Computed properties of Hg2Mg2S3Se (Pmm2)

Hg2Mg2S3Se was derived from Cd2Zn2S3Se (Pmm2; itself made from CdZnS2 by substitution) by replacing Zn by Mg, then replacing Cd by Hg.

Method
Our DFT code relaxed the cell in HSE06, with our DFT code's soft PAW datasets, plane waves to 420 eV, Gaussian smearing of 0.02 eV. That geometry also served for G0W0@r2SCAN (VASP). A copy was also relaxed with r2SCAN (our DFT code).

Computing times, on virtual CPUs of a shared AMD EPYC server
Method | k-points | One run
HSE06 (our DFT code) | 6×6×2 | 1.9 min on 2 CPUs
r2SCAN (our DFT code) | 6×6×2 | 72 s on 1 CPU
r2SCAN+SOC (our DFT code) | 6×6×2 | 87 s on 2 CPUs
TM (VASP) | 6×6×2 | not given
HISS+SOC (our DFT code) | 5×5×2 | 4.3 min on 6 CPUs
G0W0@r2SCAN (VASP) | 4×4×1 | not given
evGW0@r2SCAN (VASP) | 4×4×1 | not given
One run is the wall time to compute the 8-atom cell from scratch, at fixed geometry with those k-points, plus any analysis of its bands, orbitals and charges, which differs between methods. Semilocal runs correct the energies, forces and stresses of HISS+SOC (our DFT code) for a coarse k-mesh, and a single run's time leaves them out.

The G0W0@r2SCAN gap is rough, as its basis and k-mesh aren't fully converged. Spin-orbit coupling is left out of the properties listed below, though the crystal holds Hg. The formation energy's elemental references include the S8 molecule.

Structure
The crystal is orthorhombic (Pmm2). Its primitive cell in fractional coordinates:
a, b, c = 4.171, 4.165, 11.555 Å; α, β, γ = 90°, 90°, 90°
S 0.5 0 0.1331
S 0 0.5 0.3601
S 0 0.5 0.8742
Mg 0 0 0.2468
Mg 0 0 0.7602
Se 0.5 0 0.6316
Hg 0.5 0.5 0.0041
Hg 0.5 0.5 0.4898

Stability
At 0 K, HSE06 finds no imaginary vibration at the zone centre.

Properties
Band gap (eV): HSE06 gives 1.76, G0W0@r2SCAN gives 1.95, r2SCAN gives 1.25
Formation energy (eV/atom): HSE06 gives −0.889, r2SCAN gives −0.913
Volume per atom (Å³): HSE06 gives 25.09, r2SCAN gives 25.11
Harmonic-mean electron mass (m_e): r2SCAN gives 0.162
Harmonic-mean hole mass (m_e): r2SCAN gives 0.41

In HSE06 the gap is direct. The self-consistent evGW0@r2SCAN in the program VASP gives a band gap of 2.05 eV.